Tetragonal FeGa2Se4 from first principles

This crystal was modelled from MnGa2Se4 (I-4) by replacing Mn by Fe.

Our DFT code relaxed the cell in PBEsol, with our DFT code's soft PAW datasets, plane waves to 420 eV, Gaussian smearing of 0.1 eV. That geometry also served for r2SCAN (VASP). A copy was also relaxed with the machine-learned potential PET-OMat-S.

Computing times, on virtual CPUs of a shared AMD EPYC server
Method | k-points | One run
PBEsol (our DFT code) | 9×9×9 | 1.9 min on 2 CPUs
r2SCAN (VASP) | 9×9×9 | not given
HSE06 (our DFT code) | 9×9×9 | 2 min on 16 CPUs
PET-OMat-S | n/a | under 1 s on 1 CPU
PBEsol+DMFT (w2dynamics) | 6×6×6 | not given
One run is the wall time to compute the 7-atom cell from scratch, at fixed geometry with those k-points, plus any analysis of its bands, orbitals and charges, which differs between methods. DMFT's k-points and times are for primitive cells, which can have fewer atoms, and one run covers its bands and all the iterations of its loop.

Bulk FeGa2Se4 was computed with parallel spins. At its relaxed geometry under PBEsol, the lower of two antiparallel starts ends within 15 meV per magnetic atom, so the true order is left open.

The crystal is tetragonal (I-4). Its primitive cell in POSCAR format:
FeGa2Se4
1.0
2.7523 -2.7523 5.3917
-2.7523 2.7523 5.3917
-2.7523 -2.7523 -5.3917
Fe Ga Se
1 2 4
Direct
0 0 0
0.5 0.5 0
0.25 0.75 0.5
0.3944 0.9006 0.0316
0.0994 0.131 0.4938
0.869 0.3628 0.9684
0.6372 0.6056 0.5062

Property | Method and value
Band gap (eV) | PBEsol gives 0.00, r2SCAN gives 0.14
Formation energy (eV/atom) | PBEsol gives −0.396, PET-OMat-S gives −0.443
Spin moment per atom (μB) | PBEsol gives 0.57, r2SCAN gives 0.57
Volume per atom (Å³) | PBEsol gives 23.34, PET-OMat-S gives 24.97
Bulk modulus (GPa) | PET-OMat-S gives 36

It has no band gap in PBEsol, and the states at the Fermi level are mainly Fe d. VdW-DF2 in the program VASP disagrees on the volume per atom, giving 26.97 Å³. Local-orbital LDA in the program CP2K has no result, as it didn't converge within the allowed steps. Dynamical mean-field theory (PBEsol+DMFT in w2dynamics; U = 6.6 eV and J = 0.82 eV on Fe d; a static U of 3 eV on Se p) describes the paramagnet at 600 K. Such results depend on U and J, and a gap is typically 0.6 eV off. The paramagnet is an insulator, whose states are 82% Fe d just below the gap and 45% just above. It has a gap of about 0.9 eV and unscreened d moments of up to 3.8 μB.

A sample of this composition has been made, with a cell that fits F-43m (Pauliukavets et al., 2018).

At 0 K, PET-OMat-S finds no imaginary vibration in a supercell of 56 atoms.